Relaxed structures: PbSrTi2O6

In PbSrTi2O6, every Ti atom was replaced by Zr, Sn or Hf. Each began in the structure of PbSrTi2O6, and the atoms and the lattice relaxed within its symmetry.

PbSrZr2O6 (Fm-3m), unstable to distortion according to a learned potential, relaxed in PBEsol (Quantum ESPRESSO):
{"group": "Fm-3m", "cell": {"a": 8.271}, "sites": [["O", "24d", 0, 0.25, 0.25], ["Pb", "4a", 0, 0, 0], ["Sr", "4b", 0, 0, 0.5], ["Zr", "8c", 0.25, 0.25, 0.25]]}

PbSrSn2O6 (Fm-3m), unstable to distortion according to a learned potential, relaxed in PBEsol (Quantum ESPRESSO):
{"group": "Fm-3m", "cell": {"a": 8.135}, "sites": [["O", "24d", 0, 0.25, 0.25], ["Pb", "4a", 0, 0, 0], ["Sn", "8c", 0.25, 0.25, 0.25], ["Sr", "4b", 0, 0, 0.5]]}

PbSrHf2O6 (Fm-3m), unstable to distortion according to a learned potential, relaxed in PBEsol (Quantum ESPRESSO):
{"group": "Fm-3m", "cell": {"a": 8.225}, "sites": [["Hf", "8c", 0.25, 0.25, 0.25], ["O", "24d", 0, 0.25, 0.25], ["Pb", "4a", 0, 0, 0], ["Sr", "4b", 0, 0, 0.5]]}

PbSrZr2O6 (Fm-3m), held on the lattice of PbSrTi2O6, relaxed in PBEsol (Quantum ESPRESSO):
{"group": "Fm-3m", "cell": {"a": 7.813}, "sites": [["O", "24d", 0, 0.25, 0.25], ["Pb", "4a", 0, 0, 0], ["Sr", "4b", 0, 0, 0.5], ["Zr", "8c", 0.25, 0.25, 0.25]]}
